Relaxed structures: Nb2PtPd3

Biaxial strain was applied to Nb2PtPd3 in the (100) plane. Positive strain is tensile. Indices refer to the conventional cell of the ordered crystal (Pmm2). The atoms and the rest of the lattice relaxed, so that the only stress is the imposed one.

Nb2PtPd3 (Pmm2), -1.5% biaxial strain in the (100) plane, relaxed in r2SCAN (VASP):
{"group": "Pmm2", "cell": {"a": 2.872, "b": 3.879, "c": 8.318}, "sites": [["Nb", "1a", 0, 0, 0.9991], ["Nb", "1d", 0.5, 0.5, 0.4982], ["Pd", "1a", 0, 0, 0.3344], ["Pd", "1a", 0, 0, 0.6647], ["Pd", "1d", 0.5, 0.5, 0.8292], ["Pt", "1d", 0.5, 0.5, 0.1631]]}

Nb2PtPd3 (Pmm2), -1.5% biaxial strain in the (100) plane, relaxed in PBEsol (VASP):
{"group": "Pmm2", "cell": {"a": 2.842, "b": 3.861, "c": 8.246}, "sites": [["Nb", "1a", 0, 0, 0.9986], ["Nb", "1d", 0.5, 0.5, 0.4985], ["Pd", "1a", 0, 0, 0.3342], ["Pd", "1a", 0, 0, 0.6647], ["Pd", "1d", 0.5, 0.5, 0.8294], ["Pt", "1d", 0.5, 0.5, 0.1633]]}

Nb2PtPd3 (Pmm2), -0.75% biaxial strain in the (100) plane, relaxed in r2SCAN (VASP):
{"group": "Pmm2", "cell": {"a": 2.846, "b": 3.909, "c": 8.382}, "sites": [["Nb", "1a", 0, 0, 0.9992], ["Nb", "1d", 0.5, 0.5, 0.4981], ["Pd", "1a", 0, 0, 0.3345], ["Pd", "1a", 0, 0, 0.6646], ["Pd", "1d", 0.5, 0.5, 0.8292], ["Pt", "1d", 0.5, 0.5, 0.163]]}

Nb2PtPd3 (Pmm2), -0.75% biaxial strain in the (100) plane, relaxed in PBEsol (VASP):
{"group": "Pmm2", "cell": {"a": 2.818, "b": 3.89, "c": 8.308}, "sites": [["Nb", "1a", 0, 0, 0.9988], ["Nb", "1d", 0.5, 0.5, 0.4984], ["Pd", "1a", 0, 0, 0.3343], ["Pd", "1a", 0, 0, 0.6646], ["Pd", "1d", 0.5, 0.5, 0.8294], ["Pt", "1d", 0.5, 0.5, 0.1632]]}

Nb2PtPd3 (Pmm2), +0.75% biaxial strain in the (100) plane, relaxed in r2SCAN (VASP):
{"group": "Pmm2", "cell": {"a": 2.805, "b": 3.968, "c": 8.508}, "sites": [["Nb", "1a", 0, 0, 0.9997], ["Nb", "1d", 0.5, 0.5, 0.498], ["Pd", "1a", 0, 0, 0.3348], ["Pd", "1a", 0, 0, 0.6642], ["Pd", "1d", 0.5, 0.5, 0.8295], ["Pt", "1d", 0.5, 0.5, 0.1626]]}

Nb2PtPd3 (Pmm2), +0.75% biaxial strain in the (100) plane, relaxed in PBEsol (VASP):
{"group": "Pmm2", "cell": {"a": 2.779, "b": 3.949, "c": 8.434}, "sites": [["Nb", "1a", 0, 0, 0.9992], ["Nb", "1d", 0.5, 0.5, 0.4983], ["Pd", "1a", 0, 0, 0.3345], ["Pd", "1a", 0, 0, 0.6642], ["Pd", "1d", 0.5, 0.5, 0.8296], ["Pt", "1d", 0.5, 0.5, 0.1628]]}

Nb2PtPd3 (Pmm2), +1.5% biaxial strain in the (100) plane, relaxed in r2SCAN (VASP):
{"group": "Pmm2", "cell": {"a": 2.788, "b": 3.998, "c": 8.572}, "sites": [["Nb", "1a", 0, 0, 0.9999], ["Nb", "1d", 0.5, 0.5, 0.498], ["Pd", "1a", 0, 0, 0.3349], ["Pd", "1a", 0, 0, 0.6639], ["Pd", "1d", 0.5, 0.5, 0.8296], ["Pt", "1d", 0.5, 0.5, 0.1623]]}

Nb2PtPd3 (Pmm2), +1.5% biaxial strain in the (100) plane, relaxed in PBEsol (VASP):
{"group": "Pmm2", "cell": {"a": 2.763, "b": 3.978, "c": 8.497}, "sites": [["Nb", "1a", 0, 0, 0.9995], ["Nb", "1d", 0.5, 0.5, 0.4983], ["Pd", "1a", 0, 0, 0.3346], ["Pd", "1a", 0, 0, 0.6639], ["Pd", "1d", 0.5, 0.5, 0.8298], ["Pt", "1d", 0.5, 0.5, 0.1626]]}

Nb2PtPd3 (Pmm2), +1.5% biaxial strain in the (100) plane, other dimensions held, relaxed in r2SCAN (VASP):
{"group": "Pmm2", "cell": {"a": 2.825, "b": 3.998, "c": 8.572}, "sites": [["Nb", "1a", 0, 0, 0.0002], ["Nb", "1d", 0.5, 0.5, 0.4978], ["Pd", "1a", 0, 0, 0.3349], ["Pd", "1a", 0, 0, 0.6639], ["Pd", "1d", 0.5, 0.5, 0.8297], ["Pt", "1d", 0.5, 0.5, 0.1623]]}

Nb2PtPd3 (Pmm2), +1.5% biaxial strain in the (100) plane, other dimensions held, relaxed in PBEsol (VASP):
{"group": "Pmm2", "cell": {"a": 2.797, "b": 3.978, "c": 8.497}, "sites": [["Nb", "1a", 0, 0, 0.9997], ["Nb", "1d", 0.5, 0.5, 0.4982], ["Pd", "1a", 0, 0, 0.3345], ["Pd", "1a", 0, 0, 0.6639], ["Pd", "1d", 0.5, 0.5, 0.8299], ["Pt", "1d", 0.5, 0.5, 0.1625]]}
